Relaxed structures: W3Mo2

Biaxial strain was applied to W3Mo2 in the (100) plane. Positive strain is tensile. The atoms and the rest of the lattice relaxed, so that the only stress is the imposed one.

W3Mo2 (Fmmm), -1.2% biaxial strain in the (100) plane, relaxed in PBEsol (VASP):
{"group": "Fmmm", "cell": {"a": 3.174, "b": 4.396, "c": 22.001}, "sites": [["Mo", "8i", 0, 0, 0.4002], ["W", "4a", 0, 0, 0], ["W", "8i", 0, 0, 0.1998]]}

W3Mo2 (Fmmm), -1.2% biaxial strain in the (100) plane, relaxed in PBE (CP2K):
{"group": "Fmmm", "cell": {"a": 3.201, "b": 4.429, "c": 22.223}, "sites": [["Mo", "8i", 0, 0, 0.4001], ["W", "4a", 0, 0, 0], ["W", "8i", 0, 0, 0.2001]]}

W3Mo2 (Fmmm), -2.4% biaxial strain in the (100) plane, relaxed in PBEsol (VASP):
{"group": "Fmmm", "cell": {"a": 3.206, "b": 4.343, "c": 21.734}, "sites": [["Mo", "8i", 0, 0, 0.4002], ["W", "4a", 0, 0, 0], ["W", "8i", 0, 0, 0.1998]]}

W3Mo2 (Fmmm), -2.4% biaxial strain in the (100) plane, relaxed in PBE (CP2K):
{"group": "Fmmm", "cell": {"a": 3.233, "b": 4.376, "c": 21.953}, "sites": [["Mo", "8i", 0, 0, 0.4001], ["W", "4a", 0, 0, 0], ["W", "8i", 0, 0, 0.2001]]}

W3Mo2 (Fmmm), -3.6% biaxial strain in the (100) plane, relaxed in PBEsol (VASP):
{"group": "Fmmm", "cell": {"a": 3.243, "b": 4.289, "c": 21.467}, "sites": [["Mo", "8i", 0, 0, 0.4002], ["W", "4a", 0, 0, 0], ["W", "8i", 0, 0, 0.1997]]}

W3Mo2 (Fmmm), -3.6% biaxial strain in the (100) plane, relaxed in PBE (CP2K):
{"group": "Fmmm", "cell": {"a": 3.268, "b": 4.322, "c": 21.683}, "sites": [["Mo", "8i", 0, 0, 0.4001], ["W", "4a", 0, 0, 0], ["W", "8i", 0, 0, 0.2]]}

W3Mo2 (Fmmm), -3.6% biaxial strain in the (100) plane, other dimensions held, relaxed in PBEsol (VASP):
{"group": "Fmmm", "cell": {"a": 3.145, "b": 4.289, "c": 21.467}, "sites": [["Mo", "8i", 0, 0, 0.4002], ["W", "4a", 0, 0, 0], ["W", "8i", 0, 0, 0.1997]]}

W3Mo2 (Fmmm), -3.6% biaxial strain in the (100) plane, other dimensions held, relaxed in PBE (CP2K):
{"group": "Fmmm", "cell": {"a": 3.174, "b": 4.322, "c": 21.683}, "sites": [["Mo", "8i", 0, 0, 0.4001], ["W", "4a", 0, 0, 0], ["W", "8i", 0, 0, 0.2]]}
